Relaxed structures: LaN2

In LaN2, every La atom was replaced by Y or Ba. Each began in the structure of LaN2, and the atoms and the lattice relaxed within its symmetry.

LaN2 (C2/c), relaxed in BLYP (VASP):
{"group": "C2/c", "cell": {"a": 6.807, "b": 4.233, "c": 6.684, "beta": 103.66}, "sites": [["La", "4e", 0, 0.2227, 0.25], ["N", "8f", 0.2017, 0.3684, 0.9475]]}

LaN2 (C2/c), relaxed in GAM (VASP):
{"group": "C2/c", "cell": {"a": 6.853, "b": 4.197, "c": 6.669, "beta": 103.34}, "sites": [["La", "4e", 0, 0.2215, 0.25], ["N", "8f", 0.2002, 0.3624, 0.9476]]}

LaN2 (C2/c), relaxed in r2SCAN+SOC (our DFT code):
{"group": "C2/c", "cell": {"a": 6.729, "b": 4.126, "c": 6.512, "beta": 103.48}, "sites": [["La", "4e", 0, 0.2096, 0.25], ["N", "8f", 0.1989, 0.368, 0.9474]]}

LaN2 (C2/c), relaxed in HSE06 (our DFT code):
{"group": "C2/c", "cell": {"a": 6.731, "b": 4.138, "c": 6.429, "beta": 102.93}, "sites": [["La", "4e", 0, 0.2194, 0.25], ["N", "8f", 0.1994, 0.3658, 0.9471]]}

LaN2 (C2/c), relaxed in HISS+SOC (our DFT code):
{"group": "C2/c", "cell": {"a": 6.819, "b": 4.216, "c": 6.255, "beta": 100.07}, "sites": [["La", "4e", 0, 0.2356, 0.25], ["N", "8f", 0.2023, 0.3619, 0.9451]]}

YN2 (C2/c), relaxed in r2SCAN (our DFT code):
{"group": "C2/c", "cell": {"a": 6.058, "b": 4.162, "c": 6.197, "beta": 105.22}, "sites": [["N", "8f", 0.2239, 0.3963, 0.9593], ["Y", "4e", 0, 0.2224, 0.25]]}

YN2 (C2/c), relaxed in PBEsol (our DFT code):
{"group": "C2/c", "cell": {"a": 6.013, "b": 4.125, "c": 6.145, "beta": 105.23}, "sites": [["N", "8f", 0.2221, 0.3964, 0.9592], ["Y", "4e", 0, 0.2208, 0.25]]}

YN2 (C2/c), relaxed in BLYP (VASP):
{"group": "C2/c", "cell": {"a": 6.123, "b": 4.314, "c": 6.29, "beta": 105.7}, "sites": [["N", "8f", 0.2304, 0.3966, 0.9629], ["Y", "4e", 0, 0.2334, 0.25]]}

YN2 (C2/c), relaxed in GAM (VASP):
{"group": "C2/c", "cell": {"a": 6.135, "b": 4.265, "c": 6.238, "beta": 105.39}, "sites": [["N", "8f", 0.2266, 0.3922, 0.9601], ["Y", "4e", 0, 0.2376, 0.25]]}

YN2 (C2/c), relaxed in r2SCAN+SOC (our DFT code):
{"group": "C2/c", "cell": {"a": 6.058, "b": 4.163, "c": 6.196, "beta": 105.22}, "sites": [["N", "8f", 0.2239, 0.3963, 0.9593], ["Y", "4e", 0, 0.2225, 0.25]]}

YN2 (C2/c), relaxed in HSE06 (our DFT code):
{"group": "C2/c", "cell": {"a": 6.052, "b": 4.149, "c": 6.16, "beta": 105.13}, "sites": [["N", "8f", 0.2224, 0.3941, 0.9585], ["Y", "4e", 0, 0.2265, 0.25]]}

YN2 (C2/c), relaxed in HISS+SOC (our DFT code) (doubtful: it relaxed to a cell whose proportions differ from the given one's by over 8%):
{"group": "C2/c", "cell": {"a": 6.267, "b": 4.321, "c": 5.77, "beta": 100.65}, "sites": [["N", "8f", 0.2189, 0.381, 0.9496], ["Y", "4e", 0, 0.2617, 0.25]]}

BaN2 (C2/c), relaxed in BLYP (VASP):
{"group": "C2/c", "cell": {"a": 7.296, "b": 4.505, "c": 7.493, "beta": 104.88}, "sites": [["Ba", "4e", 0, 0.2176, 0.25], ["N", "8f", 0.2036, 0.3507, 0.9537]]}

BaN2 (C2/c), relaxed in GAM (VASP):
{"group": "C2/c", "cell": {"a": 7.294, "b": 4.489, "c": 7.447, "beta": 104.75}, "sites": [["Ba", "4e", 0, 0.2159, 0.25], ["N", "8f", 0.2037, 0.3498, 0.9542]]}

BaN2 (C2/c), relaxed in r2SCAN+SOC (our DFT code):
{"group": "C2/c", "cell": {"a": 7.145, "b": 4.407, "c": 7.279, "beta": 104.86}, "sites": [["Ba", "4e", 0, 0.2052, 0.25], ["N", "8f", 0.2029, 0.3533, 0.9549]]}

BaN2 (C2/c), relaxed in HSE06 (our DFT code):
{"group": "C2/c", "cell": {"a": 7.158, "b": 4.421, "c": 7.25, "beta": 104.41}, "sites": [["Ba", "4e", 0, 0.2151, 0.25], ["N", "8f", 0.2028, 0.3499, 0.9545]]}

BaN2 (C2/c), relaxed in HISS+SOC (our DFT code):
{"group": "C2/c", "cell": {"a": 7.203, "b": 4.423, "c": 7.131, "beta": 103.96}, "sites": [["Ba", "4e", 0, 0.2154, 0.25], ["N", "8f", 0.2033, 0.3486, 0.9546]]}

YN2 (C2/c), held on the lattice of LaN2, relaxed in r2SCAN (our DFT code):
{"group": "C2/c", "cell": {"a": 6.726, "b": 4.127, "c": 6.513, "beta": 103.54}, "sites": [["N", "8f", 0.2196, 0.3833, 0.9459], ["Y", "4e", 0, 0.2533, 0.25]]}

YN2 (C2/c), held on the lattice of LaN2, relaxed in PBEsol (our DFT code):
{"group": "C2/c", "cell": {"a": 6.675, "b": 4.078, "c": 6.42, "beta": 103.58}, "sites": [["N", "8f", 0.2171, 0.3847, 0.9474], ["Y", "4e", 0, 0.2505, 0.25]]}

YN2 (C2/c), held on the lattice of LaN2, relaxed in BLYP (VASP):
{"group": "C2/c", "cell": {"a": 6.81, "b": 4.233, "c": 6.682, "beta": 103.58}, "sites": [["N", "8f", 0.2237, 0.3803, 0.9435], ["Y", "4e", 0, 0.2663, 0.25]]}

YN2 (C2/c), held on the lattice of LaN2, relaxed in GAM (VASP):
{"group": "C2/c", "cell": {"a": 6.853, "b": 4.197, "c": 6.669, "beta": 103.34}, "sites": [["N", "8f", 0.2132, 0.371, 0.9439], ["Y", "4e", 0, 0.282, 0.25]]}

YN2 (C2/c), held on the lattice of LaN2, relaxed in r2SCAN+SOC (our DFT code):
{"group": "C2/c", "cell": {"a": 6.728, "b": 4.127, "c": 6.512, "beta": 103.48}, "sites": [["N", "8f", 0.2194, 0.3831, 0.9457], ["Y", "4e", 0, 0.2537, 0.25]]}

YN2 (C2/c), held on the lattice of LaN2, relaxed in HSE06 (our DFT code):
{"group": "C2/c", "cell": {"a": 6.733, "b": 4.14, "c": 6.426, "beta": 102.88}, "sites": [["N", "8f", 0.2201, 0.3782, 0.9423], ["Y", "4e", 0, 0.2626, 0.25]]}

YN2 (C2/c), held on the lattice of LaN2, relaxed in HISS+SOC (our DFT code):
{"group": "C2/c", "cell": {"a": 6.817, "b": 4.212, "c": 6.254, "beta": 100.1}, "sites": [["N", "8f", 0.2131, 0.3658, 0.9376], ["Y", "4e", 0, 0.2833, 0.25]]}
